Relaxed structures from a DFT study of interstitial C in Bi2Te3 (R-3m)

They can include metastable forms and reference structures, such as a clean host or a free molecule. Learned potentials proposed many of the starting structures, and made any amorphous part.

A periodic cell (Bi20CTe30, charge +2), relaxed in r2SCAN+rVV10:
51
Lattice="-10.9873 3.8061 0 -2.1975 6.3435 -10.4599 -2.1975 -8.8809 -10.4599" pbc="T T T"
Bi -13.18 0.016 -18.876
Bi -8.772 0.022 -18.839
Te -11.005 -1.293 -17.112
Te -6.608 -1.303 -17.091
Te -13.201 2.501 -17.108
Te -13.159 -2.487 -14.267
Te -8.779 -2.503 -14.288
Te -4.369 -2.496 -14.292
Te -10.965 1.277 -14.303
Te -6.604 1.273 -14.281
Te -13.174 5.126 -14.295
Bi -6.595 -3.77 -12.557
Bi -13.164 0.05 -12.551
Bi -6.712 3.737 -12.588
Bi -11.048 3.812 -12.631
Bi -10.963 -3.791 -12.515
Bi -8.814 -0.033 -12.525
Bi -4.396 -0.006 -12.518
Bi -13.045 7.607 -12.492
Te -2.209 -8.851 -10.463
Te -8.776 -5.098 -10.488
Te -4.409 -5.083 -10.474
Te -11.007 -1.322 -10.502
Te -6.594 -1.259 -10.467
Te -13.18 2.519 -10.496
Te -4.391 2.561 -10.476
Te -10.97 6.338 -10.499
Te -8.775 2.512 -10.405
Te -6.617 6.347 -10.391
Bi -2.204 1.313 -8.551
Bi -6.682 1.336 -8.535
Bi -8.639 5.195 -8.458
Bi -8.793 -2.562 -8.415
Bi -4.411 -2.588 -8.45
Bi -11.044 1.129 -8.417
Bi -4.365 5.077 -8.397
Bi -2.21 -6.36 -8.331
Te -8.801 -0.056 -6.698
Te -2.201 3.745 -6.691
Te -6.618 3.788 -6.69
Te -6.615 -3.823 -6.65
Te -2.261 -3.718 -6.608
Te -4.134 -0.19 -6.589
Te -11.353 3.554 -6.551
C -2.268 -1.245 -5.867
Te -6.594 -1.243 -3.845
Te -8.733 2.558 -3.835
Te -4.339 2.597 -3.826
Te -2.188 -1.142 -3.689
Bi -6.546 1.328 -2.106
Bi -2.123 1.469 -1.973

A periodic cell (Bi20CTe30, charge +3, atomic moments summing to 0.6 μB), relaxed in r2SCAN+rVV10:
51
Lattice="-10.9873 3.8061 0 -2.1975 6.3435 -10.4599 -2.1975 -8.8809 -10.4599" pbc="T T T"
Te -15.341 1.25 -20.851
Bi -13.103 -0.09 -18.82
Bi -8.719 0.001 -18.826
Te -10.916 -1.348 -17.085
Te -6.553 -1.333 -17.09
Te -13.185 2.44 -17.108
Te -8.778 2.511 -17.087
Te -13.079 -2.455 -14.284
Te -8.738 -2.526 -14.297
Te -4.35 -2.493 -14.267
Te -6.593 1.235 -14.282
Te -10.94 1.313 -14.289
Te -13.159 5.075 -14.278
Te -8.79 5.101 -14.273
Bi -8.802 -0.042 -12.554
Bi -6.742 3.642 -12.567
Bi -10.905 -3.839 -12.541
Bi -6.576 -3.778 -12.513
Bi -4.391 -0.035 -12.481
Bi -13.125 0.075 -12.546
Bi -10.984 3.787 -12.526
Bi -13.032 7.439 -12.473
Te -4.366 -5.072 -10.476
Te -10.977 -1.324 -10.455
Te -2.199 -1.274 -10.471
Te -8.811 2.526 -10.468
Te -8.754 -5.11 -10.445
Te -6.585 -1.284 -10.436
Te -4.377 2.555 -10.447
Te -10.933 6.304 -10.42
Te -6.513 6.327 -10.401
Bi -10.956 1.109 -8.556
Bi -2.146 -6.647 -8.514
Bi -8.519 5.169 -8.511
Bi -8.772 -2.599 -8.381
Bi -4.45 -2.423 -8.356
Bi -6.616 1.255 -8.418
Bi -2.246 1.261 -8.428
Bi -4.332 4.984 -8.318
Te -8.814 -0.054 -6.688
Te -4.465 0.006 -6.645
Te -6.58 3.744 -6.643
Te -2.157 3.704 -6.606
Te -11.21 3.521 -6.531
Te -2.144 -3.49 -6.428
C -1.615 -1.617 -5.647
Te -8.726 2.535 -3.782
Te -4.325 2.598 -3.794
Te -2.119 -1.276 -3.638
Bi -6.523 1.273 -2.03
Bi -2.084 1.582 -2.013
